Relaxed structures: Sc5Pt4Ga

In Sc5Pt4Ga, one Ga atom in 4 was replaced by Al or Hg. All runs used one cell of 40 atoms, in which the atoms and the lattice relaxed.

Sc5Pt4Ga (P4/mmm), relaxed in r2SCAN:
{"group": "P4/mmm", "cell": {"a": 3.292, "c": 16.555}, "sites": [["Ga", "1d", 0.5, 0.5, 0.5], ["Pt", "2h", 0.5, 0.5, 0.1006], ["Pt", "2h", 0.5, 0.5, 0.3023], ["Sc", "1a", 0, 0, 0], ["Sc", "2g", 0, 0, 0.1992], ["Sc", "2g", 0, 0, 0.3958]]}

Al substituting for Ga in Sc5Pt4Ga (P4/mmm), 1 in 4, relaxed in r2SCAN:
{"group": "I4/mmm", "cell": {"a": 6.585, "c": 33.204}, "sites": [["Al", "2b", 0, 0, 0.5], ["Ga", "2a", 0, 0, 0], ["Ga", "4c", 0, 0.5, 0], ["Pt", "4e", 0, 0, 0.1051], ["Pt", "4e", 0, 0, 0.1988], ["Pt", "4e", 0, 0, 0.2953], ["Pt", "4e", 0, 0, 0.4101], ["Pt", "8g", 0, 0.5, 0.1001], ["Pt", "8g", 0, 0.5, 0.1986], ["Sc", "8f", 0.25, 0.25, 0.25], ["Sc", "16m", 0.2454, 0.2454, 0.0526], ["Sc", "16m", 0.2454, 0.2454, 0.3494]]}

Al substituting for Ga in Sc5Pt4Ga (P4/mmm), 1 in 4, relaxed in PBEsol:
{"group": "I4/mmm", "cell": {"a": 6.532, "c": 32.943}, "sites": [["Al", "2b", 0, 0, 0.5], ["Ga", "2a", 0, 0, 0], ["Ga", "4c", 0, 0.5, 0], ["Pt", "4e", 0, 0, 0.1046], ["Pt", "4e", 0, 0, 0.1983], ["Pt", "4e", 0, 0, 0.2958], ["Pt", "4e", 0, 0, 0.4092], ["Pt", "8g", 0, 0.5, 0.1001], ["Pt", "8g", 0, 0.5, 0.199], ["Sc", "8f", 0.25, 0.25, 0.25], ["Sc", "16m", 0.2455, 0.2455, 0.3495], ["Sc", "16m", 0.2455, 0.2455, 0.0524]]}

Hg substituting for Ga in Sc5Pt4Ga (P4/mmm), 1 in 4, relaxed in r2SCAN:
{"group": "I4/mmm", "cell": {"a": 6.609, "c": 33.141}, "sites": [["Ga", "2a", 0, 0, 0], ["Ga", "4c", 0, 0.5, 0], ["Hg", "2b", 0, 0, 0.5], ["Pt", "4e", 0, 0, 0.105], ["Pt", "4e", 0, 0, 0.2022], ["Pt", "4e", 0, 0, 0.2982], ["Pt", "4e", 0, 0, 0.3959], ["Pt", "8g", 0, 0.5, 0.0967], ["Pt", "8g", 0, 0.5, 0.1993], ["Sc", "8f", 0.25, 0.25, 0.25], ["Sc", "16m", 0.2469, 0.2469, 0.0535], ["Sc", "16m", 0.2496, 0.2496, 0.3487]]}

Hg substituting for Ga in Sc5Pt4Ga (P4/mmm), 1 in 4, relaxed in PBEsol:
{"group": "I4/mmm", "cell": {"a": 6.568, "c": 32.766}, "sites": [["Ga", "2a", 0, 0, 0], ["Ga", "4c", 0, 0.5, 0], ["Hg", "2b", 0, 0, 0.5], ["Pt", "4e", 0, 0, 0.1039], ["Pt", "4e", 0, 0, 0.2015], ["Pt", "4e", 0, 0, 0.2984], ["Pt", "4e", 0, 0, 0.3966], ["Pt", "8g", 0, 0.5, 0.0975], ["Pt", "8g", 0, 0.5, 0.1995], ["Sc", "8f", 0.25, 0.25, 0.25], ["Sc", "16m", 0.2471, 0.2471, 0.0534], ["Sc", "16m", 0.2496, 0.2496, 0.3487]]}
